Relaxed structures: Ag3InGa2Se6

In Ag3InGa2Se6, every In atom was replaced by Sc, Y, Tl or Bi. Each began in the structure of Ag3InGa2Se6, and the atoms and the lattice relaxed within its symmetry.

Ag3InGa2Se6 (I-4), relaxed in HSE06:
{"group": "I-4", "cell": {"a": 6.071, "c": 34.066}, "sites": [["Ag", "2a", 0, 0, 0], ["Ag", "2c", 0, 0.5, 0.25], ["Ag", "4e", 0, 0, 0.3358], ["Ag", "4f", 0, 0.5, 0.5802], ["Ga", "2b", 0, 0, 0.5], ["Ga", "2d", 0, 0.5, 0.75], ["Ga", "4f", 0, 0.5, 0.0805], ["In", "4e", 0, 0, 0.1658], ["Se", "8g", 0.2166, 0.749, 0.4599], ["Se", "8g", 0.2264, 0.7391, 0.1207], ["Se", "8g", 0.2301, 0.7349, 0.7905]]}

Ag3InGa2Se6 (I-4), relaxed in PBEsol:
{"group": "I-4", "cell": {"a": 5.961, "c": 34.134}, "sites": [["Ag", "2a", 0, 0, 0], ["Ag", "2c", 0, 0.5, 0.25], ["Ag", "4e", 0, 0, 0.3358], ["Ag", "4f", 0, 0.5, 0.5802], ["Ga", "2b", 0, 0, 0.5], ["Ga", "2d", 0, 0.5, 0.75], ["Ga", "4f", 0, 0.5, 0.0806], ["In", "4e", 0, 0, 0.1659], ["Se", "8g", 0.2251, 0.749, 0.4598], ["Se", "8g", 0.2343, 0.2605, 0.7096], ["Se", "8g", 0.2353, 0.7391, 0.1207]]}

Ag3InGa2Se6 (I-4), relaxed in r2SCAN:
{"group": "I-4", "cell": {"a": 6.056, "c": 33.923}, "sites": [["Ag", "2a", 0, 0, 0], ["Ag", "2c", 0, 0.5, 0.25], ["Ag", "4e", 0, 0, 0.3361], ["Ag", "4f", 0, 0.5, 0.5801], ["Ga", "2b", 0, 0, 0.5], ["Ga", "2d", 0, 0.5, 0.75], ["Ga", "4f", 0, 0.5, 0.0803], ["In", "4e", 0, 0, 0.1659], ["Se", "8g", 0.218, 0.749, 0.46], ["Se", "8g", 0.2279, 0.7388, 0.1205], ["Se", "8g", 0.2326, 0.7338, 0.7904]]}

Ag3ScGa2Se6 (I-4), relaxed in PBEsol:
{"group": "I-4", "cell": {"a": 5.907, "c": 34.463}, "sites": [["Ag", "2b", 0, 0, 0.5], ["Ag", "2d", 0, 0.5, 0.75], ["Ag", "4e", 0, 0, 0.1645], ["Ag", "4f", 0, 0.5, 0.0833], ["Ga", "2a", 0, 0, 0], ["Ga", "2c", 0, 0.5, 0.25], ["Ga", "4f", 0, 0.5, 0.5793], ["Sc", "4e", 0, 0, 0.3341], ["Se", "8g", 0.2263, 0.7372, 0.6214], ["Se", "8g", 0.2295, 0.7525, 0.9596], ["Se", "8g", 0.2343, 0.736, 0.2908]]}

Ag3ScGa2Se6 (I-4), relaxed in r2SCAN:
{"group": "I-4", "cell": {"a": 6.008, "c": 34.294}, "sites": [["Ag", "2a", 0, 0, 0], ["Ag", "2c", 0, 0.5, 0.25], ["Ag", "4e", 0, 0, 0.336], ["Ag", "4f", 0, 0.5, 0.5828], ["Ga", "2b", 0, 0, 0.5], ["Ga", "2d", 0, 0.5, 0.75], ["Ga", "4f", 0, 0.5, 0.0792], ["Sc", "4e", 0, 0, 0.1657], ["Se", "8g", 0.2204, 0.7372, 0.121], ["Se", "8g", 0.2219, 0.7517, 0.4599], ["Se", "8g", 0.2283, 0.7348, 0.7908]]}

Ag3YGa2Se6 (I-4), relaxed in PBEsol:
{"group": "I-4", "cell": {"a": 5.924, "c": 35.372}, "sites": [["Ag", "2b", 0, 0, 0.5], ["Ag", "2d", 0, 0.5, 0.75], ["Ag", "4e", 0, 0, 0.1623], ["Ag", "4f", 0, 0.5, 0.0811], ["Ga", "2a", 0, 0, 0], ["Ga", "2c", 0, 0.5, 0.25], ["Ga", "4f", 0, 0.5, 0.5769], ["Se", "8g", 0.2216, 0.252, 0.2104], ["Se", "8g", 0.2287, 0.2664, 0.8822], ["Se", "8g", 0.2304, 0.7522, 0.9609], ["Y", "4e", 0, 0, 0.3345]]}

Ag3YGa2Se6 (I-4), relaxed in r2SCAN:
{"group": "I-4", "cell": {"a": 6.026, "c": 35.255}, "sites": [["Ag", "2a", 0, 0, 0], ["Ag", "2c", 0, 0.5, 0.25], ["Ag", "4e", 0, 0, 0.3383], ["Ag", "4f", 0, 0.5, 0.5804], ["Ga", "2b", 0, 0, 0.5], ["Ga", "2d", 0, 0.5, 0.75], ["Ga", "4f", 0, 0.5, 0.0766], ["Se", "8g", 0.2202, 0.258, 0.7104], ["Se", "8g", 0.2226, 0.7512, 0.4612], ["Se", "8g", 0.2278, 0.7291, 0.1173], ["Y", "4e", 0, 0, 0.1654]]}

Ag3TlGa2Se6 (I-4), relaxed in PBEsol:
{"group": "I-4", "cell": {"a": 5.968, "c": 34.547}, "sites": [["Ag", "2b", 0, 0, 0.5], ["Ag", "2d", 0, 0.5, 0.75], ["Ag", "4e", 0, 0, 0.1632], ["Ag", "4f", 0, 0.5, 0.0791], ["Ga", "2a", 0, 0, 0], ["Ga", "2c", 0, 0.5, 0.25], ["Ga", "4f", 0, 0.5, 0.5797], ["Se", "8g", 0.2254, 0.7486, 0.9604], ["Se", "8g", 0.2272, 0.2526, 0.2103], ["Se", "8g", 0.235, 0.2595, 0.8811], ["Tl", "4e", 0, 0, 0.3341]]}

Ag3BiGa2Se6 (I-4), relaxed in PBEsol:
{"group": "I-4", "cell": {"a": 5.988, "c": 35.277}, "sites": [["Ag", "2a", 0, 0, 0], ["Ag", "2c", 0, 0.5, 0.25], ["Ag", "4e", 0, 0, 0.3395], ["Ag", "4f", 0, 0.5, 0.5782], ["Bi", "4e", 0, 0, 0.1664], ["Ga", "2b", 0, 0, 0.5], ["Ga", "2d", 0, 0.5, 0.75], ["Ga", "4f", 0, 0.5, 0.077], ["Se", "8g", 0.2103, 0.2388, 0.7114], ["Se", "8g", 0.227, 0.7496, 0.4614], ["Se", "8g", 0.2292, 0.2584, 0.384]]}

Ag3BiGa2Se6 (I-4), relaxed in r2SCAN:
{"group": "I-4", "cell": {"a": 6.08, "c": 35.21}, "sites": [["Ag", "2b", 0, 0, 0.5], ["Ag", "2d", 0, 0.5, 0.75], ["Ag", "4e", 0, 0, 0.16], ["Ag", "4f", 0, 0.5, 0.0778], ["Bi", "4e", 0, 0, 0.3338], ["Ga", "2a", 0, 0, 0], ["Ga", "2c", 0, 0.5, 0.25], ["Ga", "4f", 0, 0.5, 0.5765], ["Se", "8g", 0.2096, 0.2455, 0.2113], ["Se", "8g", 0.22, 0.7493, 0.9617], ["Se", "8g", 0.2288, 0.2652, 0.8845]]}

Ag3BiGa2Se6 (I-4), held on the lattice of Ag3InGa2Se6, relaxed in HSE06:
{"group": "I-4", "cell": {"a": 6.072, "c": 34.067}, "sites": [["Ag", "2a", 0, 0, 0], ["Ag", "2c", 0, 0.5, 0.25], ["Ag", "4e", 0, 0, 0.3418], ["Ag", "4f", 0, 0.5, 0.5781], ["Bi", "4e", 0, 0, 0.1679], ["Ga", "2b", 0, 0, 0.5], ["Ga", "2d", 0, 0.5, 0.75], ["Ga", "4f", 0, 0.5, 0.0767], ["Se", "8g", 0.2053, 0.2411, 0.7113], ["Se", "8g", 0.2199, 0.7498, 0.4615], ["Se", "8g", 0.2304, 0.7335, 0.1159]]}

Ag3BiGa2Se6 (I-4), held on the lattice of Ag3InGa2Se6, relaxed in PBEsol:
{"group": "I-4", "cell": {"a": 5.961, "c": 34.135}, "sites": [["Ag", "2a", 0, 0, 0], ["Ag", "2c", 0, 0.5, 0.25], ["Ag", "4e", 0, 0, 0.343], ["Ag", "4f", 0, 0.5, 0.5784], ["Bi", "4e", 0, 0, 0.1698], ["Ga", "2b", 0, 0, 0.5], ["Ga", "2d", 0, 0.5, 0.75], ["Ga", "4f", 0, 0.5, 0.0773], ["Se", "8g", 0.1998, 0.2279, 0.7116], ["Se", "8g", 0.227, 0.7501, 0.4612], ["Se", "8g", 0.2343, 0.7378, 0.1163]]}

Ag3BiGa2Se6 (I-4), held on the lattice of Ag3InGa2Se6, relaxed in r2SCAN:
{"group": "I-4", "cell": {"a": 6.057, "c": 33.94}, "sites": [["Ag", "2a", 0, 0, 0], ["Ag", "2c", 0, 0.5, 0.25], ["Ag", "4e", 0, 0, 0.3433], ["Ag", "4f", 0, 0.5, 0.578], ["Bi", "4e", 0, 0, 0.1692], ["Ga", "2b", 0, 0, 0.5], ["Ga", "2d", 0, 0.5, 0.75], ["Ga", "4f", 0, 0.5, 0.0768], ["Se", "8g", 0.2004, 0.2354, 0.7114], ["Se", "8g", 0.2206, 0.7499, 0.4615], ["Se", "8g", 0.2293, 0.7362, 0.1158]]}
